Crystal record: Li2SrOsO6 (Fm-3m)

This crystal was modelled from K2SrOsO6 (Fm-3m) by replacing K by Li.

Structure relaxed by PBEsol in the program VASP. Relaxed separately: the hybrid HSE06 (VASP), the machine-learned potential MACE-MPA-0 and r2SCAN (VASP).

Computing times, on virtual CPUs of a shared Intel Xeon server
Method | k-points | One run
PBEsol (VASP) | 6×6×6 | 55 s on 1 CPU
r2SCAN (VASP) | 6×6×6 | 2.7 min on 1 CPU
DD-RSH-CAM (VASP) | 3×3×3 | 12 min on 1 CPU
HSE06 (VASP) | 3×3×3 | 2 min on 12 CPUs
MACE-MPA-0 | n/a | under 1 s on 1 CPU
One run is the wall time to compute the 10-atom cell from scratch, at fixed geometry with those k-points, plus any analysis of its bands, orbitals and charges, which differs between methods. One run of DD-RSH-CAM (VASP) leaves out the run for its permittivity. Semilocal runs correct the energies, forces and stresses of HSE06 (VASP) for a coarse k-mesh, and a single run's time leaves them out.

A machine-learned potential finds that this structure, once disturbed, distorts and gains at least 266 meV per atom. Spin-orbit coupling is left out of the properties listed below, though the crystal holds Os. The HSE06 k-mesh is coarse, which can put its gap about 0.05 eV off.

Property | PBEsol | HSE06 | MACE-MPA-0 | r2SCAN
Band gap (eV) | 0.80 | 1.92 | n/a | 1.05
Formation energy (eV/atom) | −1.455 | −1.272 | −1.576 | −1.510
Volume per atom (Å³) | 15.07 | 15.10 | 15.48 | 15.18
Highest TO phonon at Γ (cm⁻¹) | 872 | n/a | 882 | n/a

In PBEsol the gap is nearly direct; the valence edge is mainly O p; the conduction edge is mainly Os d and O p. In Quantum ESPRESSO, PBEsol gives a band gap of 0.89 eV. The hybrid DD-RSH-CAM in the program VASP disagrees on the band gap, giving 2.50 eV.

At 0 K, PBEsol finds it unstable, with imaginary vibration at the zone centre (down to 209i cm⁻¹).

The crystal is cubic (Fm-3m). Its primitive cell in extended XYZ format, in Å:
10
Lattice="0 4.2236 4.2236 4.2236 0 4.2236 4.2236 4.2236 0" pbc="T T T"
O 2.372 4.224 4.224
O 6.075 4.224 4.224
O 4.224 2.372 4.224
O 4.224 6.075 4.224
O 4.224 4.224 2.372
O 4.224 4.224 6.075
Li 2.112 2.112 2.112
Li 6.335 6.335 6.335
Sr 0 0 0
Os 4.224 4.224 4.224

Sr has 6 O at 2.37 Å; Os has 6 O at 1.85 Å.